Relaxed structures: Mo3S4Te2

One point defect at a time was put into a sheet of Mo3S4Te2: S vacancy (site 1 of 4); S vacancy (site 3 of 4); Mo vacancy (next to 3 S and 3 Te). The perfect cell has 27 atoms. Its lattice was held, and the atoms relaxed.

A sheet of Mo3S4Te2, relaxed in PBEsol (GPAW):
27
Lattice="7.3116 6.389 0 -9.1689 3.1952 0 0 0 16.5386" pbc="T T F"
S -2.457 2.838 6.511
S -3.076 6.033 6.511
S 5.473 6.033 6.511
S 0.62 1.778 6.608
S -5.521 3.902 6.628
S 3.029 3.902 6.628
S 0.001 4.972 6.608
S 2.41 7.096 6.628
S -0.618 8.167 6.608
Mo -3.015 1.073 8.062
Mo -6.111 2.13 8.136
Mo 2.439 2.13 8.136
Mo -0.66 3.187 8.067
Mo -3.634 4.268 8.062
Mo 1.819 5.325 8.136
Mo -1.279 6.382 8.067
Mo 7.271 6.381 8.067
Mo -4.253 7.463 8.062
S -2.454 2.839 9.583
S -3.073 6.034 9.583
S 5.477 6.033 9.583
Te 0.532 1.76 10.012
Te -5.425 3.921 10.03
Te 3.125 3.92 10.03
Te -0.087 4.955 10.012
Te 2.506 7.115 10.03
Te -0.706 8.15 10.012

A neutral S vacancy (site 1 of 4) in a sheet of Mo3S4Te2, 27-atom cell, relaxed in PBEsol (GPAW):
26
Lattice="7.3116 6.389 0 -9.1689 3.1952 0 0 0 16.5386" pbc="T T F"
S -2.49 2.84 6.503
S -3.091 6.03 6.481
S 5.444 6.019 6.503
S 0.643 1.782 6.625
S -5.486 3.881 6.633
S 3.054 3.934 6.633
S -0.013 5.015 6.614
S -0.615 8.122 6.614
S 2.387 7.092 6.67
Mo -3.604 4.305 8.035
Mo -4.211 7.439 8.035
Mo -3.024 1.071 8.071
Mo -0.673 3.208 8.05
Mo -6.668 5.337 8.128
Mo -1.361 6.366 8.056
Mo 7.266 6.356 8.05
Mo -6.12 2.134 8.172
Mo 1.812 5.318 8.172
S -2.449 2.861 9.571
S 5.489 6.015 9.571
Te 0.553 1.764 9.97
Te 3.206 3.903 10.039
Te -5.356 3.967 10.039
Te -0.172 4.956 10.014
Te -0.785 8.118 10.014
Te 2.502 7.114 10.062

A neutral S vacancy (site 3 of 4) in a sheet of Mo3S4Te2, 27-atom cell, relaxed in PBEsol (GPAW):
26
Lattice="7.3116 6.389 0 -9.1689 3.1952 0 0 0 16.5386" pbc="T T F"
S -2.396 2.815 6.517
S -3.078 6.033 6.482
S 5.521 6.078 6.517
S -5.585 3.921 6.637
S 2.977 3.86 6.637
S 0.012 4.916 6.611
S -0.629 8.224 6.611
S 2.412 7.097 6.652
Mo -3.636 4.267 8.037
Mo -1.279 6.382 8.041
Mo -4.255 7.463 8.037
Mo -0.026 0.024 8.093
Mo -2.985 1.079 8.069
Mo -6.134 2.15 8.138
Mo -0.634 3.163 8.093
Mo 1.806 5.298 8.138
Mo 2.417 2.126 8.174
S -3.074 6.034 9.545
S -2.441 2.864 9.581
S 5.498 6.015 9.581
Te 0.534 1.761 10.027
Te -5.423 3.931 10.031
Te 3.13 3.911 10.031
Te -0.11 4.948 10.007
Te 2.508 7.115 10.016
Te -0.73 8.148 10.007

A neutral Mo vacancy (next to 3 S and 3 Te) in a sheet of Mo3S4Te2, 27-atom cell, relaxed in PBEsol (GPAW):
26
Lattice="7.3116 6.389 0 -9.1689 3.1952 0 0 0 16.5386" pbc="T T F"
S 0.469 1.748 6.467
S -2.504 2.823 6.532
S -3.132 6.022 6.529
S 5.424 6.03 6.532
S 0.001 4.977 6.573
S -0.617 8.162 6.573
S 2.414 7.097 6.662
S 2.988 3.848 6.777
S -5.579 3.937 6.777
Mo -0.031 0.015 7.978
Mo -0.642 3.17 7.978
Mo -1.296 6.378 8.045
Mo -3.02 1.072 8.101
Mo -6.101 2.144 8.115
Mo -3.66 4.241 8.079
Mo 4.882 4.283 8.079
Mo 1.834 5.316 8.115
S -2.389 2.835 9.581
S -3.08 6.033 9.576
S 5.535 6.062 9.581
Te 0.846 1.821 9.831
Te -0.091 4.932 9.976
Te -0.719 8.169 9.976
Te -5.409 3.891 10.121
Te 3.129 3.954 10.121
Te 2.498 7.114 10.101
